Relaxed structures: CdSiO3

In CdSiO3, a fraction x of the Si atoms was replaced by Ge. Every composition used one cell of 10 atoms with 2 of these sites, and the atoms and the lattice relaxed.

CdSiO3 (R-3), relaxed in AM05 (SIESTA):
{"group": "R-3", "cell": {"a": 4.915, "c": 14.991}, "sites": [["Cd", "6c", 0, 0, 0.1321], ["O", "18f", 0.007, 0.3999, 0.9323], ["Si", "6c", 0, 0, 0.3375]]}

Cd2SiGeO6 (R3), relaxed in HSE06 (VASP):
{"group": "R3", "cell": {"a": 5.0, "c": 15.053}, "sites": [["Cd", "3a", 0, 0, 0.1322], ["Cd", "3a", 0, 0, 0.8661], ["Ge", "3a", 0, 0, 0.6607], ["O", "9b", 0.0054, 0.3966, 0.0686], ["O", "9b", 0.0219, 0.6223, 0.9322], ["Si", "3a", 0, 0, 0.3387]]}

Cd2SiGeO6 (R3), relaxed in PBEsol (Quantum ESPRESSO):
{"group": "R3", "cell": {"a": 5.015, "c": 14.997}, "sites": [["Cd", "3a", 0, 0, 0.134], ["Cd", "3a", 0, 0, 0.8681], ["Ge", "3a", 0, 0, 0.3395], ["O", "9b", 0.0634, 0.3391, 0.2638], ["O", "9b", 0.0661, 0.7098, 0.4019], ["Si", "3a", 0, 0, 0.6612]]}

Cd2SiGeO6 (R3), relaxed in r2SCAN (VASP):
{"group": "R3", "cell": {"a": 5.011, "c": 15.05}, "sites": [["Cd", "3a", 0, 0, 0.1328], ["Cd", "3a", 0, 0, 0.8651], ["Ge", "3a", 0, 0, 0.6604], ["O", "9b", 0.0058, 0.3972, 0.069], ["O", "9b", 0.0224, 0.6229, 0.932], ["Si", "3a", 0, 0, 0.339]]}

Cd2SiGeO6 (R3), relaxed in AM05 (SIESTA):
{"group": "R3", "cell": {"a": 5.052, "c": 14.907}, "sites": [["Cd", "3a", 0, 0, 0.1298], ["Cd", "3a", 0, 0, 0.867], ["Ge", "3a", 0, 0, 0.66], ["O", "9b", 0.0058, 0.4, 0.0712], ["O", "9b", 0.0257, 0.6236, 0.9302], ["Si", "3a", 0, 0, 0.339]]}

CdGeO3 (R-3), relaxed in HSE06 (VASP):
{"group": "R-3", "cell": {"a": 5.112, "c": 15.073}, "sites": [["Cd", "6c", 0, 0, 0.1331], ["Ge", "6c", 0, 0, 0.3404], ["O", "18f", 0.0103, 0.3935, 0.9295]]}

CdGeO3 (R-3), relaxed in AM05 (SIESTA):
{"group": "R-3", "cell": {"a": 5.175, "c": 14.925}, "sites": [["Cd", "6c", 0, 0, 0.1313], ["Ge", "6c", 0, 0, 0.3414], ["O", "18f", 0.0129, 0.3969, 0.9267]]}
